Relaxed structures: TiPt2Se5Te

Hydrostatic pressure was applied to TiPt2Se5Te. The atoms and the lattice relaxed at each pressure.

TiPt2Se5Te (Cm), relaxed in BEEF-vdW (VASP):
{"group": "Cm", "cell": {"a": 6.373, "b": 11.138, "c": 6.849, "beta": 107.43}, "sites": [["Pt", "4b", 0.1513, 0.1668, 0.9992], ["Se", "2a", 0.4405, 0.5, 0.7507], ["Se", "4b", 0.3943, 0.3262, 0.2248], ["Se", "4b", 0.4213, 0.1606, 0.7895], ["Te", "2a", 0.4079, 0, 0.2331], ["Ti", "2a", 0.2177, 0.5, 0.9892]]}

TiPt2Se5Te (Cm), at 1.5 GPa, relaxed in r2SCAN+D3(BJ) (our DFT code):
{"group": "Cm", "cell": {"a": 6.225, "b": 10.912, "c": 6.225, "beta": 108.34}, "sites": [["Pt", "4b", 0.1498, 0.1666, 0.9981], ["Se", "2a", 0.437, 0.5, 0.7282], ["Se", "4b", 0.3999, 0.3243, 0.247], ["Se", "4b", 0.4158, 0.161, 0.7681], ["Te", "2a", 0.413, 0, 0.2539], ["Ti", "2a", 0.2192, 0.5, 0.9914]]}

TiPt2Se5Te (Cm), at 1.5 GPa, relaxed in rVV10 (our DFT code):
{"group": "Cm", "cell": {"a": 6.339, "b": 11.139, "c": 6.197, "beta": 107.55}, "sites": [["Pt", "4b", 0.1489, 0.166, 0.9981], ["Se", "2a", 0.4385, 0.5, 0.7208], ["Se", "4b", 0.3936, 0.3252, 0.2513], ["Se", "4b", 0.4213, 0.1597, 0.765], ["Te", "2a", 0.4109, 0, 0.2594], ["Ti", "2a", 0.2231, 0.5, 0.9911]]}

TiPt2Se5Te (Cm), at 1.5 GPa, relaxed in BEEF-vdW (VASP):
{"group": "Cm", "cell": {"a": 6.317, "b": 11.079, "c": 6.382, "beta": 107.79}, "sites": [["Pt", "4b", 0.1495, 0.1663, 0.9983], ["Se", "2a", 0.4378, 0.5, 0.7304], ["Se", "4b", 0.3955, 0.3252, 0.2433], ["Se", "4b", 0.4197, 0.1597, 0.7731], ["Te", "2a", 0.4114, 0, 0.249], ["Ti", "2a", 0.2216, 0.5, 0.9911]]}

TiPt2Se5Te (Cm), at 3 GPa, relaxed in r2SCAN+D3(BJ) (our DFT code):
{"group": "Cm", "cell": {"a": 6.186, "b": 10.866, "c": 6.105, "beta": 108.43}, "sites": [["Pt", "4b", 0.1487, 0.1663, 0.9977], ["Se", "2a", 0.4357, 0.5, 0.7217], ["Se", "4b", 0.4001, 0.3238, 0.2528], ["Se", "4b", 0.4154, 0.1603, 0.7634], ["Te", "2a", 0.4146, 0, 0.2582], ["Ti", "2a", 0.2212, 0.5, 0.9924]]}

TiPt2Se5Te (Cm), at 3 GPa, relaxed in rVV10 (our DFT code):
{"group": "Cm", "cell": {"a": 6.293, "b": 11.088, "c": 6.093, "beta": 107.63}, "sites": [["Pt", "4b", 0.1477, 0.1656, 0.9977], ["Se", "2a", 0.4375, 0.5, 0.7148], ["Se", "4b", 0.3937, 0.3246, 0.2565], ["Se", "4b", 0.4209, 0.1591, 0.7608], ["Te", "2a", 0.4128, 0, 0.2633], ["Ti", "2a", 0.225, 0.5, 0.992]]}

TiPt2Se5Te (Cm), at 3 GPa, relaxed in BEEF-vdW (VASP):
{"group": "Cm", "cell": {"a": 6.269, "b": 11.024, "c": 6.216, "beta": 107.99}, "sites": [["Pt", "4b", 0.1481, 0.166, 0.9977], ["Se", "2a", 0.4357, 0.5, 0.7217], ["Se", "4b", 0.3963, 0.3244, 0.2511], ["Se", "4b", 0.4188, 0.1589, 0.7666], ["Te", "2a", 0.4138, 0, 0.2549], ["Ti", "2a", 0.2241, 0.5, 0.9926]]}

TiPt2Se5Te (Cm), at 6 GPa, relaxed in r2SCAN+D3(BJ) (our DFT code):
{"group": "Cm", "cell": {"a": 6.117, "b": 10.773, "c": 5.954, "beta": 108.61}, "sites": [["Pt", "4b", 0.1469, 0.1659, 0.997], ["Se", "2a", 0.4335, 0.5, 0.7128], ["Se", "4b", 0.401, 0.3229, 0.2611], ["Se", "4b", 0.4143, 0.1591, 0.7567], ["Te", "2a", 0.4178, 0, 0.2638], ["Ti", "2a", 0.2242, 0.5, 0.9939]]}

TiPt2Se5Te (Cm), at 6 GPa, relaxed in rVV10 (our DFT code):
{"group": "Cm", "cell": {"a": 6.21, "b": 10.986, "c": 5.96, "beta": 107.77}, "sites": [["Pt", "4b", 0.1458, 0.1651, 0.9969], ["Se", "2a", 0.4352, 0.5, 0.7061], ["Se", "4b", 0.3944, 0.3235, 0.2643], ["Se", "4b", 0.4202, 0.158, 0.7548], ["Te", "2a", 0.4159, 0, 0.268], ["Ti", "2a", 0.2282, 0.5, 0.9939]]}

TiPt2Se5Te (Cm), at 6 GPa, relaxed in BEEF-vdW (VASP):
{"group": "Cm", "cell": {"a": 6.185, "b": 10.919, "c": 6.034, "beta": 108.23}, "sites": [["Pt", "4b", 0.146, 0.1654, 0.9968], ["Se", "2a", 0.433, 0.5, 0.711], ["Se", "4b", 0.3974, 0.3233, 0.2609], ["Se", "4b", 0.4177, 0.1576, 0.7586], ["Te", "2a", 0.4175, 0, 0.2619], ["Ti", "2a", 0.2275, 0.5, 0.9944]]}
